Relaxed structures: CdIn2O4

Hydrostatic pressure was applied to CdIn2O4. The atoms and the lattice relaxed at each pressure.

CdIn2O4 (Fd-3m), relaxed in HSE06 (VASP):
{"group": "Fd-3m", "origin": 2, "cell": {"a": 9.21}, "sites": [["Cd", "8a", 0.125, 0.125, 0.125], ["In", "16d", 0, 0, 0.5], ["O", "32e", 0.0134, 0.0134, 0.7366]]}

CdIn2O4 (Fd-3m), at 4 GPa, relaxed in HSE06 (VASP):
{"group": "Fd-3m", "origin": 2, "cell": {"a": 9.132}, "sites": [["Cd", "8a", 0.125, 0.125, 0.125], ["In", "16d", 0, 0, 0.5], ["O", "32e", 0.0131, 0.0131, 0.7369]]}

CdIn2O4 (Fd-3m), at 4 GPa, relaxed in PBEsol (GPAW):
{"group": "Fd-3m", "origin": 2, "cell": {"a": 9.102}, "sites": [["Cd", "8a", 0.125, 0.125, 0.125], ["In", "16d", 0, 0, 0.5], ["O", "32e", 0.0124, 0.0124, 0.7376]]}

CdIn2O4 (Fd-3m), at 4 GPa, relaxed in r2SCAN (VASP):
{"group": "Fd-3m", "origin": 2, "cell": {"a": 9.147}, "sites": [["Cd", "8a", 0.125, 0.125, 0.125], ["In", "16d", 0, 0, 0.5], ["O", "32e", 0.0129, 0.0129, 0.7371]]}

CdIn2O4 (Fd-3m), at 8 GPa, relaxed in HSE06 (VASP):
{"group": "Fd-3m", "origin": 2, "cell": {"a": 9.063}, "sites": [["Cd", "8a", 0.125, 0.125, 0.125], ["In", "16d", 0, 0, 0.5], ["O", "32e", 0.0128, 0.0128, 0.7372]]}

CdIn2O4 (Fd-3m), at 8 GPa, relaxed in PBEsol (GPAW):
{"group": "Fd-3m", "origin": 2, "cell": {"a": 9.031}, "sites": [["Cd", "8a", 0.125, 0.125, 0.125], ["In", "16d", 0, 0, 0.5], ["O", "32e", 0.0121, 0.0121, 0.7379]]}

CdIn2O4 (Fd-3m), at 8 GPa, relaxed in r2SCAN (VASP):
{"group": "Fd-3m", "origin": 2, "cell": {"a": 9.077}, "sites": [["Cd", "8a", 0.125, 0.125, 0.125], ["In", "16d", 0, 0, 0.5], ["O", "32e", 0.0126, 0.0126, 0.7374]]}

CdIn2O4 (Fd-3m), at 12 GPa, relaxed in HSE06 (VASP):
{"group": "Fd-3m", "origin": 2, "cell": {"a": 9.0}, "sites": [["Cd", "8a", 0.125, 0.125, 0.125], ["In", "16d", 0, 0, 0.5], ["O", "32e", 0.0125, 0.0125, 0.7375]]}

CdIn2O4 (Fd-3m), at 12 GPa, relaxed in PBEsol (GPAW):
{"group": "Fd-3m", "origin": 2, "cell": {"a": 8.967}, "sites": [["Cd", "8a", 0.125, 0.125, 0.125], ["In", "16d", 0, 0, 0.5], ["O", "32e", 0.0118, 0.0118, 0.7382]]}

CdIn2O4 (Fd-3m), at 12 GPa, relaxed in r2SCAN (VASP):
{"group": "Fd-3m", "origin": 2, "cell": {"a": 9.014}, "sites": [["Cd", "8a", 0.125, 0.125, 0.125], ["In", "16d", 0, 0, 0.5], ["O", "32e", 0.0124, 0.0124, 0.7376]]}
